Orthorhombic CsKMoOF5 from first principles

CsKMoOF5 was modelled from Cs2MoOF5 (I4mm) by replacing 50% of the Cs by K in an ordered pattern.

How was it computed?
VASP relaxed the cell in HSE06, with PBE PAW potentials (O, F, K_sv, Mo_sv, Cs_sv), a 520 eV cutoff, Gaussian smearing of 0.02 eV, 25% exact exchange screened at 0.2 1/Å, and energies, forces and stresses corrected to twice the k-points along each axis by r2SCAN's change. A copy was also relaxed with r2SCAN (VASP).

Computing times, on virtual CPUs of a shared Intel Xeon server
Method | k-points | One run
HSE06 (VASP) | 3×3×3 | 12 min on 16 CPUs
r2SCAN (VASP) | 5×5×5 | 4.7 min on 8 CPUs
rMGGAC (VASP) | 5×5×5 | 5.2 min on 12 CPUs
RS-DDH (VASP) | 3×3×3 | 6.6 min on 16 CPUs
One run is the wall time to compute the 9-atom cell from scratch, at fixed geometry with those k-points, plus any analysis of its bands, orbitals and charges, which differs between methods. One run of RS-DDH (VASP) leaves out the run for its permittivity. Semilocal runs correct the energies, forces and stresses of HSE06 (VASP) for a coarse k-mesh, and a single run's time leaves them out.

A machine-learned potential finds that this structure, once disturbed, distorts and gains at least 10 meV per atom. The HSE06 k-mesh is coarse, which can put its gap about 0.05 eV off. The spins were started parallel, and another order may lie lower.

Where are the atoms?
{"space_group": "Imm2 (No. 44)", "abc_angstrom": [6.322, 6.376, 9.258], "angles": [90, 90, 90], "sites": [["O", "2a", 0, 0, 0.0622], ["F", "2a", 0, 0, 0.4625], ["F", "8e", 0.2223, 0.2108, 0.27], ["Mo", "2a", 0, 0, 0.2447], ["K", "2b", 0.5, 0, 0.4584], ["Cs", "2b", 0, 0.5, 0.498]]}

What does the calculation predict?
Band gap (eV): HSE06 gives 3.39, r2SCAN gives 1.69
Formation energy (eV/atom): HSE06 gives −2.763, r2SCAN gives −2.888
Spin moment per atom (μB): HSE06 gives 0.11, r2SCAN gives 0.11
Volume per atom (Å³): HSE06 gives 20.73, r2SCAN gives 19.34

The hybrid RS-DDH in the program VASP disagrees on the band gap, giving 6.30 eV. Local-orbital LDA in the program SIESTA disagrees on the band gap, giving 0.84 eV. mBJ in the program VASP has no result, as it failed a test of convergence. PBEsol+DMFT in the program w2dynamics has no result, as its self-consistent loop didn't settle.

What is known of its stability?
At 0 K, the machine-learned potential PET-OMat-S finds it unstable, with imaginary vibration at the zone centre (down to 51i cm⁻¹).